Relaxed structures: TaNbCN

Hydrostatic pressure was applied to TaNbCN. The atoms and the lattice relaxed at each pressure.

TaNbCN (P3m1), relaxed in PW91 (VASP):
{"group": "P3m1", "cell": {"a": 3.038, "c": 5.505}, "sites": [["C", "1a", 0, 0, 0.4993], ["N", "1a", 0, 0, 0.0011], ["Nb", "1b", "1/3", "2/3", 0.7439], ["Ta", "1c", "2/3", "1/3", 0.2557]]}

TaNbCN (P3m1), relaxed in PBE (CP2K):
{"group": "P3m1", "cell": {"a": 3.025, "c": 5.489}, "sites": [["C", "1a", 0, 0, 0.4976], ["N", "1a", 0, 0, 0.0031], ["Nb", "1b", "1/3", "2/3", 0.7435], ["Ta", "1c", "2/3", "1/3", 0.2557]]}

TaNbCN (P3m1), at 2.5 GPa, relaxed in PBEsol (GPAW):
{"group": "P3m1", "cell": {"a": 3.0, "c": 5.429}, "sites": [["C", "1a", 0, 0, 0.4998], ["N", "1a", 0, 0, 0.0004], ["Nb", "1b", "1/3", "2/3", 0.745], ["Ta", "1c", "2/3", "1/3", 0.2547]]}

TaNbCN (P3m1), at 2.5 GPa, relaxed in PW91 (VASP):
{"group": "P3m1", "cell": {"a": 3.03, "c": 5.492}, "sites": [["C", "1a", 0, 0, 0.4994], ["N", "1a", 0, 0, 0.001], ["Nb", "1b", "1/3", "2/3", 0.7441], ["Ta", "1c", "2/3", "1/3", 0.2555]]}

TaNbCN (P3m1), at 2.5 GPa, relaxed in SCAN (VASP):
{"group": "P3m1", "cell": {"a": 3.005, "c": 5.473}, "sites": [["C", "1a", 0, 0, 0.498], ["N", "1a", 0, 0, 0.002], ["Nb", "1b", "1/3", "2/3", 0.7437], ["Ta", "1c", "2/3", "1/3", 0.2563]]}

TaNbCN (P3m1), at 2.5 GPa, relaxed in PBE (CP2K):
{"group": "P3m1", "cell": {"a": 3.017, "c": 5.475}, "sites": [["C", "1a", 0, 0, 0.4977], ["N", "1a", 0, 0, 0.003], ["Nb", "1b", "1/3", "2/3", 0.7437], ["Ta", "1c", "2/3", "1/3", 0.2556]]}

TaNbCN (P3m1), at 5 GPa, relaxed in PBEsol (GPAW):
{"group": "P3m1", "cell": {"a": 2.993, "c": 5.417}, "sites": [["C", "1a", 0, 0, 0.4999], ["N", "1a", 0, 0, 0.0004], ["Nb", "1b", "1/3", "2/3", 0.7451], ["Ta", "1c", "2/3", "1/3", 0.2546]]}

TaNbCN (P3m1), at 5 GPa, relaxed in PW91 (VASP):
{"group": "P3m1", "cell": {"a": 3.022, "c": 5.478}, "sites": [["C", "1a", 0, 0, 0.4995], ["N", "1a", 0, 0, 0.0009], ["Nb", "1b", "1/3", "2/3", 0.7442], ["Ta", "1c", "2/3", "1/3", 0.2554]]}

TaNbCN (P3m1), at 5 GPa, relaxed in SCAN (VASP):
{"group": "P3m1", "cell": {"a": 2.998, "c": 5.46}, "sites": [["C", "1a", 0, 0, 0.4982], ["N", "1a", 0, 0, 0.002], ["Nb", "1b", "1/3", "2/3", 0.7437], ["Ta", "1c", "2/3", "1/3", 0.2562]]}

TaNbCN (P3m1), at 5 GPa, relaxed in PBE (CP2K):
{"group": "P3m1", "cell": {"a": 3.01, "c": 5.462}, "sites": [["C", "1a", 0, 0, 0.4977], ["N", "1a", 0, 0, 0.003], ["Nb", "1b", "1/3", "2/3", 0.7438], ["Ta", "1c", "2/3", "1/3", 0.2555]]}

TaNbCN (P3m1), at 7.5 GPa, relaxed in PBEsol (GPAW):
{"group": "P3m1", "cell": {"a": 2.986, "c": 5.405}, "sites": [["C", "1a", 0, 0, 0.5], ["N", "1a", 0, 0, 0.0003], ["Nb", "1b", "1/3", "2/3", 0.7452], ["Ta", "1c", "2/3", "1/3", 0.2545]]}

TaNbCN (P3m1), at 7.5 GPa, relaxed in PW91 (VASP):
{"group": "P3m1", "cell": {"a": 3.014, "c": 5.465}, "sites": [["C", "1a", 0, 0, 0.4995], ["N", "1a", 0, 0, 0.0008], ["Nb", "1b", "1/3", "2/3", 0.7443], ["Ta", "1c", "2/3", "1/3", 0.2553]]}

TaNbCN (P3m1), at 7.5 GPa, relaxed in SCAN (VASP):
{"group": "P3m1", "cell": {"a": 2.991, "c": 5.448}, "sites": [["C", "1a", 0, 0, 0.4982], ["N", "1a", 0, 0, 0.0019], ["Nb", "1b", "1/3", "2/3", 0.7438], ["Ta", "1c", "2/3", "1/3", 0.2561]]}

TaNbCN (P3m1), at 7.5 GPa, relaxed in PBE (CP2K):
{"group": "P3m1", "cell": {"a": 3.002, "c": 5.449}, "sites": [["C", "1a", 0, 0, 0.4978], ["N", "1a", 0, 0, 0.0029], ["Nb", "1b", "1/3", "2/3", 0.744], ["Ta", "1c", "2/3", "1/3", 0.2554]]}
